Relaxed structures: NpB2

One point defect at a time was put into NpB2: B vacancy; Np vacancy; H interstitial. The perfect cell has 24 atoms. In each cell the atoms and the lattice relaxed.

NpB2 (P6/mmm), spin-polarized, relaxed in PBEsol (our DFT code):
{"group": "P6/mmm", "cell": {"a": 3.021, "c": 3.958}, "sites": [["B", "2d", "1/3", "2/3", 0.5], ["Np", "1a", 0, 0, 0]]}

NpB2 (P6/mmm), spin-polarized, relaxed in LDA (our DFT code):
{"group": "P6/mmm", "cell": {"a": 2.981, "c": 3.945}, "sites": [["B", "2d", "1/3", "2/3", 0.5], ["Np", "1a", 0, 0, 0]]}

NpB2 (P6/mmm), spin-polarized, relaxed in r2SCAN (VASP):
{"group": "P6/mmm", "cell": {"a": 3.152, "c": 4.014}, "sites": [["B", "2d", "1/3", "2/3", 0.5], ["Np", "1a", 0, 0, 0]]}

A neutral B vacancy in NpB2 (P6/mmm), 24-atom cell, spin-polarized, relaxed in PBEsol (our DFT code):
{"group": "P3m1", "cell": {"a": 6.048, "c": 7.853}, "sites": [["B", "1a", 0, 0, 0.75], ["B", "1c", "2/3", "1/3", 0.25], ["B", "1c", "2/3", "1/3", 0.75], ["B", "3d", 0.1668, 0.3335, 0.75], ["B", "3d", 0.1748, 0.3496, 0.25], ["B", "3d", 0.5002, 0.0005, 0.75], ["B", "3d", 0.5017, 0.0033, 0.25], ["Np", "1b", "1/3", "2/3", 0.5007], ["Np", "1b", "1/3", "2/3", 0.9993], ["Np", "3d", 0.3252, 0.1626, 0.4979], ["Np", "3d", 0.3253, 0.1627, 0.0021]]}

A neutral B vacancy in NpB2 (P6/mmm), 24-atom cell, spin-polarized, relaxed in LDA (our DFT code):
{"group": "P-6m2", "cell": {"a": 5.962, "c": 7.83}, "sites": [["B", "1b", 0, 0, 0.5], ["B", "1e", "2/3", "1/3", 0], ["B", "1f", "2/3", "1/3", 0.5], ["B", "3j", 0.1739, 0.3478, 0], ["B", "3j", 0.5017, 0.0034, 0], ["B", "3k", 0.1669, 0.3338, 0.5], ["B", "3k", 0.5003, 0.0006, 0.5], ["Np", "2h", "1/3", "2/3", 0.2507], ["Np", "6n", 0.3222, 0.1611, 0.2479]]}

A neutral B vacancy in NpB2 (P6/mmm), 24-atom cell, spin-polarized, relaxed in r2SCAN (VASP):
{"group": "P-6m2", "cell": {"a": 6.348, "c": 7.966}, "sites": [["B", "1c", "1/3", "2/3", 0], ["B", "1d", "1/3", "2/3", 0.5], ["B", "1f", "2/3", "1/3", 0.5], ["B", "3j", 0.1676, 0.3353, 0], ["B", "3j", 0.3006, 0.1503, 0], ["B", "3k", 0.167, 0.334, 0.5], ["B", "3k", 0.3337, 0.1669, 0.5], ["Np", "2g", 0, 0, 0.2534], ["Np", "6n", 0.5019, 0.0038, 0.2484]]}

A neutral Np vacancy in NpB2 (P6/mmm), 24-atom cell, spin-polarized, relaxed in PBEsol (our DFT code):
{"group": "P6/mmm", "cell": {"a": 6.005, "c": 7.864}, "sites": [["B", "4h", "1/3", "2/3", 0.249], ["B", "12o", 0.166, 0.332, 0.2454], ["Np", "1b", 0, 0, 0.5], ["Np", "3f", 0, 0.5, 0], ["Np", "3g", 0, 0.5, 0.5]]}

A neutral Np vacancy in NpB2 (P6/mmm), 24-atom cell, spin-polarized, relaxed in LDA (our DFT code):
{"group": "P6/mmm", "cell": {"a": 5.935, "c": 7.821}, "sites": [["B", "4h", "1/3", "2/3", 0.2498], ["B", "12o", 0.166, 0.332, 0.2446], ["Np", "1b", 0, 0, 0.5], ["Np", "3f", 0, 0.5, 0], ["Np", "3g", 0, 0.5, 0.5]]}

A neutral Np vacancy in NpB2 (P6/mmm), 24-atom cell, spin-polarized, relaxed in r2SCAN (VASP) (doubtful):
{"group": "P6/mmm", "cell": {"a": 6.191, "c": 8.02}, "sites": [["B", "4h", "1/3", "2/3", 0.2487], ["B", "12o", 0.166, 0.332, 0.2513], ["Np", "1b", 0, 0, 0.5], ["Np", "3f", 0, 0.5, 0], ["Np", "3g", 0, 0.5, 0.5]]}

A neutral H interstitial in NpB2 (P6/mmm), 24-atom cell, spin-polarized, relaxed in PBEsol (our DFT code):
25
Lattice="6.0591 0.0353 -0.0007 -2.999 5.265 0.0007 -0.001 0.0006 7.8745" pbc="T T T"
Np -0.046 0.097 0.015
Np -1.417 2.705 0.015
Np 1.446 2.769 0.016
Np 0.07 5.281 0.015
B 1.515 0.958 1.918
B 3.045 1.846 1.857
B 3.049 3.615 1.918
B 4.551 0.977 1.992
B 0.009 1.83 2.032
B -1.501 4.471 1.967
B 1.541 4.484 2.032
B 0.018 3.594 2.05
H 0.078 3.559 3.591
Np 0.006 0.067 3.953
Np 2.937 0.254 3.962
Np 1.798 2.566 3.962
Np 4.37 2.736 3.962
B 0.017 3.595 5.841
B 4.552 0.976 5.913
B 0.008 1.843 5.855
B -1.496 4.468 5.931
B 1.529 4.478 5.855
B 1.512 0.959 5.99
B 3.047 3.617 5.99
B 3.044 1.847 6.054

A neutral H interstitial in NpB2 (P6/mmm), 24-atom cell, spin-polarized, relaxed in LDA (our DFT code) (doubtful):
25
Lattice="6.0336 0.0947 -0.0018 -2.9348 5.2726 0.0018 -0.0023 0.0013 7.6358" pbc="T T T"
Np 5.786 0.309 0.01
Np -1.225 2.563 0.013
Np 1.309 2.894 0.014
Np 0.329 5.254 0.013
B 1.524 0.979 1.735
B 3.046 1.891 1.728
B 3.075 3.666 1.735
B -1.445 4.484 1.737
B 4.542 1.028 2.096
B 0.029 1.831 2.083
B 0.054 3.618 2.065
B 1.59 4.534 2.083
H 0.072 3.608 3.536
Np 2.766 0.304 3.838
Np 1.836 2.59 3.837
Np 4.28 2.927 3.838
Np -2.694 5.205 3.832
B 4.54 1.029 5.561
B 0.024 1.849 5.56
B 0.05 3.621 5.593
B 1.572 4.529 5.56
B 1.518 0.983 5.926
B 3.043 1.893 5.939
B 3.069 3.669 5.926
B -1.445 4.484 5.919
